Relaxed structures: ScBa2NbO6

Biaxial strain was applied to ScBa2NbO6 in the (001) plane. Positive strain is tensile. The atoms and the rest of the lattice relaxed, so that the only stress is the imposed one.

ScBa2NbO6 (P4/mmm), unstable to distortion according to a learned potential, relaxed in PBE (ABINIT):
{"group": "P4/mmm", "cell": {"a": 4.134, "c": 8.353}, "sites": [["Ba", "2h", 0.5, 0.5, 0.27], ["Nb", "1a", 0, 0, 0], ["O", "2e", 0, 0.5, 0.5], ["O", "2f", 0, 0.5, 0], ["O", "2g", 0, 0, 0.2337], ["Sc", "1b", 0, 0, 0.5]]}

ScBa2NbO6 (P4/mmm), -1.6% biaxial strain in the (001) plane, relaxed in r2SCAN (VASP):
{"group": "P4/mmm", "cell": {"a": 4.05, "c": 8.392}, "sites": [["Ba", "2h", 0.5, 0.5, 0.2697], ["Nb", "1a", 0, 0, 0], ["O", "2e", 0, 0.5, 0.5], ["O", "2f", 0, 0.5, 0], ["O", "2g", 0, 0, 0.2326], ["Sc", "1b", 0, 0, 0.5]]}

ScBa2NbO6 (P4/mmm), -1.6% biaxial strain in the (001) plane, relaxed in PBE (ABINIT):
{"group": "P4/mmm", "cell": {"a": 4.068, "c": 8.444}, "sites": [["Ba", "2h", 0.5, 0.5, 0.2703], ["Nb", "1a", 0, 0, 0], ["O", "2e", 0, 0.5, 0.5], ["O", "2f", 0, 0.5, 0], ["O", "2g", 0, 0, 0.2328], ["Sc", "1b", 0, 0, 0.5]]}

ScBa2NbO6 (P4/mmm), -1.6% biaxial strain in the (001) plane, relaxed in LDA (VASP):
{"group": "P4/mmm", "cell": {"a": 4.007, "c": 8.278}, "sites": [["Ba", "2h", 0.5, 0.5, 0.2716], ["Nb", "1a", 0, 0, 0], ["O", "2e", 0, 0.5, 0.5], ["O", "2f", 0, 0.5, 0], ["O", "2g", 0, 0, 0.2374], ["Sc", "1b", 0, 0, 0.5]]}

ScBa2NbO6 (P4/mmm), -0.8% biaxial strain in the (001) plane, relaxed in r2SCAN (VASP):
{"group": "P4/mmm", "cell": {"a": 4.083, "c": 8.347}, "sites": [["Ba", "2h", 0.5, 0.5, 0.2695], ["Nb", "1a", 0, 0, 0], ["O", "2e", 0, 0.5, 0.5], ["O", "2f", 0, 0.5, 0], ["O", "2g", 0, 0, 0.2331], ["Sc", "1b", 0, 0, 0.5]]}

ScBa2NbO6 (P4/mmm), -0.8% biaxial strain in the (001) plane, relaxed in PBE (ABINIT):
{"group": "P4/mmm", "cell": {"a": 4.101, "c": 8.397}, "sites": [["Ba", "2h", 0.5, 0.5, 0.2701], ["Nb", "1a", 0, 0, 0], ["O", "2e", 0, 0.5, 0.5], ["O", "2f", 0, 0.5, 0], ["O", "2g", 0, 0, 0.2332], ["Sc", "1b", 0, 0, 0.5]]}

ScBa2NbO6 (P4/mmm), -0.8% biaxial strain in the (001) plane, relaxed in LDA (VASP):
{"group": "P4/mmm", "cell": {"a": 4.04, "c": 8.237}, "sites": [["Ba", "2h", 0.5, 0.5, 0.2715], ["Nb", "1a", 0, 0, 0], ["O", "2e", 0, 0.5, 0.5], ["O", "2f", 0, 0.5, 0], ["O", "2g", 0, 0, 0.2377], ["Sc", "1b", 0, 0, 0.5]]}

ScBa2NbO6 (P4/mmm), +0.8% biaxial strain in the (001) plane, relaxed in r2SCAN (VASP):
{"group": "P4/mmm", "cell": {"a": 4.149, "c": 8.265}, "sites": [["Ba", "2h", 0.5, 0.5, 0.2692], ["Nb", "1a", 0, 0, 0], ["O", "2e", 0, 0.5, 0.5], ["O", "2f", 0, 0.5, 0], ["O", "2g", 0, 0, 0.2338], ["Sc", "1b", 0, 0, 0.5]]}

ScBa2NbO6 (P4/mmm), +0.8% biaxial strain in the (001) plane, relaxed in PBE (ABINIT):
{"group": "P4/mmm", "cell": {"a": 4.167, "c": 8.312}, "sites": [["Ba", "2h", 0.5, 0.5, 0.2698], ["Nb", "1a", 0, 0, 0], ["O", "2e", 0, 0.5, 0.5], ["O", "2f", 0, 0.5, 0], ["O", "2g", 0, 0, 0.2341], ["Sc", "1b", 0, 0, 0.5]]}

ScBa2NbO6 (P4/mmm), +0.8% biaxial strain in the (001) plane, relaxed in LDA (VASP):
{"group": "P4/mmm", "cell": {"a": 4.105, "c": 8.162}, "sites": [["Ba", "2h", 0.5, 0.5, 0.2712], ["Nb", "1a", 0, 0, 0], ["O", "2e", 0, 0.5, 0.5], ["O", "2f", 0, 0.5, 0], ["O", "2g", 0, 0, 0.2384], ["Sc", "1b", 0, 0, 0.5]]}

ScBa2NbO6 (P4/mmm), +1.6% biaxial strain in the (001) plane, relaxed in r2SCAN (VASP):
{"group": "P4/mmm", "cell": {"a": 4.182, "c": 8.227}, "sites": [["Ba", "2h", 0.5, 0.5, 0.2691], ["Nb", "1a", 0, 0, 0], ["O", "2e", 0, 0.5, 0.5], ["O", "2f", 0, 0.5, 0], ["O", "2g", 0, 0, 0.2342], ["Sc", "1b", 0, 0, 0.5]]}

ScBa2NbO6 (P4/mmm), +1.6% biaxial strain in the (001) plane, relaxed in PBE (ABINIT):
{"group": "P4/mmm", "cell": {"a": 4.2, "c": 8.273}, "sites": [["Ba", "2h", 0.5, 0.5, 0.2697], ["Nb", "1a", 0, 0, 0], ["O", "2e", 0, 0.5, 0.5], ["O", "2f", 0, 0.5, 0], ["O", "2g", 0, 0, 0.2344], ["Sc", "1b", 0, 0, 0.5]]}

ScBa2NbO6 (P4/mmm), +1.6% biaxial strain in the (001) plane, relaxed in LDA (VASP):
{"group": "P4/mmm", "cell": {"a": 4.137, "c": 8.128}, "sites": [["Ba", "2h", 0.5, 0.5, 0.2711], ["Nb", "1a", 0, 0, 0], ["O", "2e", 0, 0.5, 0.5], ["O", "2f", 0, 0.5, 0], ["O", "2g", 0, 0, 0.2387], ["Sc", "1b", 0, 0, 0.5]]}

ScBa2NbO6 (P4/mmm), +1.6% biaxial strain in the (001) plane, other dimensions held, relaxed in r2SCAN (VASP):
{"group": "P4/mmm", "cell": {"a": 4.182, "c": 8.305}, "sites": [["Ba", "2h", 0.5, 0.5, 0.2692], ["Nb", "1a", 0, 0, 0], ["O", "2e", 0, 0.5, 0.5], ["O", "2f", 0, 0.5, 0], ["O", "2g", 0, 0, 0.2331], ["Sc", "1b", 0, 0, 0.5]]}

ScBa2NbO6 (P4/mmm), +1.6% biaxial strain in the (001) plane, other dimensions held, relaxed in PBE (ABINIT):
{"group": "P4/mmm", "cell": {"a": 4.2, "c": 8.353}, "sites": [["Ba", "2h", 0.5, 0.5, 0.2698], ["Nb", "1a", 0, 0, 0], ["O", "2e", 0, 0.5, 0.5], ["O", "2f", 0, 0.5, 0], ["O", "2g", 0, 0, 0.2333], ["Sc", "1b", 0, 0, 0.5]]}

ScBa2NbO6 (P4/mmm), +1.6% biaxial strain in the (001) plane, other dimensions held, relaxed in LDA (VASP):
{"group": "P4/mmm", "cell": {"a": 4.137, "c": 8.199}, "sites": [["Ba", "2h", 0.5, 0.5, 0.2714], ["Nb", "1a", 0, 0, 0], ["O", "2e", 0, 0.5, 0.5], ["O", "2f", 0, 0.5, 0], ["O", "2g", 0, 0, 0.2378], ["Sc", "1b", 0, 0, 0.5]]}
